Relaxed structures: PdCoO2

Films of PdCoO2 with (11-20) faces were cut to different thicknesses. Each has the bulk's composition, and bare surfaces. Indices refer to the conventional cell of the ordered crystal (R-3m). The in-plane lattice was held at the bulk's, and all atoms relaxed.

The (11-20) surface of PdCoO2 (R-3m), 4.2 Å film, relaxed in PBEsol (VASP):
12
Lattice="6.0979 0 0 -1.2981 4.697 0 0 0 15.8135" pbc="T T F"
O 3.594 1.728 6.528
O 1.206 2.969 6.528
Co 3.049 0 6.616
Pd -0.649 2.349 6.625
Pd 0 0 7.907
O 1.852 0.59 7.907
Co 2.4 2.349 7.907
O 2.948 4.107 7.907
Co 3.049 0 9.197
Pd -0.649 2.349 9.188
O 3.594 1.728 9.286
O 1.206 2.969 9.286

The (11-20) surface of PdCoO2 (R-3m), 5.6 Å film, relaxed in PBEsol (VASP):
16
Lattice="6.0979 0 0 -1.2981 4.697 0 0 0 17.2203" pbc="T T F"
O 3.59 1.737 6.517
O 1.21 2.96 6.517
Co 3.049 0 6.593
Pd -0.649 2.349 6.664
Co 2.4 2.349 7.837
Pd 0 0 7.864
O 1.892 0.557 7.908
O 2.908 4.14 7.908
O 3.557 1.792 9.312
O 1.243 2.905 9.312
Co 3.049 0 9.383
Pd -0.649 2.349 9.356
Pd 0 0 10.556
Co 2.4 2.349 10.627
O 1.859 0.611 10.703
O 2.941 4.086 10.703

The (11-20) surface of PdCoO2 (R-3m), 7.0 Å film, relaxed in PBEsol (VASP):
20
Lattice="6.0979 0 0 -1.2981 4.697 0 0 0 18.627" pbc="T T F"
O 3.592 1.741 6.521
O 1.208 2.956 6.521
Co 3.049 0 6.585
Pd -0.649 2.349 6.677
Co 2.4 2.349 7.846
Pd 0 0 7.902
O 1.894 0.553 7.909
O 2.906 4.144 7.909
Co 3.049 0 9.314
O 3.534 1.816 9.314
Pd -0.649 2.349 9.314
O 1.266 2.881 9.314
Pd 0 0 10.725
O 1.894 0.553 10.718
O 2.906 4.144 10.718
Co 2.4 2.349 10.781
Pd -0.649 2.349 11.95
Co 3.049 0 12.042
O 3.592 1.741 12.106
O 1.208 2.956 12.106

The (11-20) surface of PdCoO2 (R-3m), 8.4 Å film, relaxed in PBEsol (VASP):
24
Lattice="6.0979 0 0 -1.2981 4.697 0 0 0 20.0338" pbc="T T F"
O 3.591 1.741 6.516
O 1.209 2.956 6.516
Co 3.049 0 6.586
Pd -0.649 2.349 6.693
Co 2.4 2.349 7.836
Pd 0 0 7.909
O 1.893 0.553 7.91
O 2.907 4.144 7.91
Co 3.049 0 9.321
O 3.535 1.818 9.311
Pd -0.649 2.349 9.349
O 1.265 2.879 9.311
Pd 0 0 10.685
O 1.914 0.531 10.723
Co 2.4 2.349 10.713
O 2.886 4.166 10.723
O 3.556 1.795 12.124
Pd -0.649 2.349 12.125
O 1.244 2.902 12.124
Co 3.049 0 12.198
Pd 0 0 13.341
Co 2.4 2.349 13.448
O 1.858 0.608 13.518
O 2.942 4.089 13.518
